Co2Pt2PbGe (P-6m2)

Co2Pt2PbGe was derived from Co2Ni2SiGe (P-6m2; itself made from Co2Ge by substitution) by replacing Ni by Pt, then replacing Si by Pb.

Method
PBEsol: plane-wave DFT (VASP), gave the structure
MACE-MPA-0: machine-learned potential, relaxed for itself
r2SCAN: meta-GGA DFT (our DFT code), relaxed for itself
PBE: plane-wave DFT (our DFT code), at the PBEsol geometry

Computing times, on virtual CPUs of a shared Intel Xeon (Granite Rapids) server
Method | k-points | One run
PBEsol (VASP) | 10×10×7 | not given
PBE (our DFT code) | 10×10×7 | 3.9 min on 1 CPU
r2SCAN (our DFT code) | 10×10×7 | 1.7 min on 4 CPUs
MACE-MPA-0 | n/a | under 1 s on 1 CPU
One run is the wall time to compute the 6-atom cell from scratch, at fixed geometry with those k-points, plus any analysis of its bands, orbitals and charges, which differs between methods.

A machine-learned potential finds that this structure, once disturbed, distorts and gains at least 154 meV per atom. The density of states is a broadened average over interpolated bands, and can be 20% or more from the value at the Fermi level itself. The spins were started parallel, and another order may lie lower.

Structure
data_Co2Pt2PbGe
_symmetry_space_group_name_H-M 'P-6m2'
_symmetry_Int_Tables_number 187
_cell_length_a 4.41
_cell_length_b 4.41
_cell_length_c 5.465
_cell_angle_alpha 90
_cell_angle_beta 90
_cell_angle_gamma 120
loop_
_atom_site_label
_atom_site_fract_x
_atom_site_fract_y
_atom_site_fract_z
Pb1 0 0 0
Co1 0.6667 0.3333 0.2736
Pt1 0.3333 0.6667 0
Pt2 0 0 0.5
Ge1 0.3333 0.6667 0.5

Properties
Property | PBEsol | MACE-MPA-0 | r2SCAN | PBE
Formation energy (eV/atom) | 0.187 | 0.170 | n/a | n/a
Spin moment per atom (μB) | 0.47 | n/a | 0.60 | 0.49
Volume per atom (Å³) | 15.34 | 16.09 | n/a | n/a
Density of states at E_F (states/eV per atom) | 0.91 | n/a | 0.46 | 0.76

It has no band gap in PBEsol, and the states at the Fermi level are mainly Co d.

Stability
At 0 K, MACE-MPA-0 finds it unstable, with imaginary vibration at the zone centre (down to 41i cm⁻¹). In PBEsol it is unstable against its elements.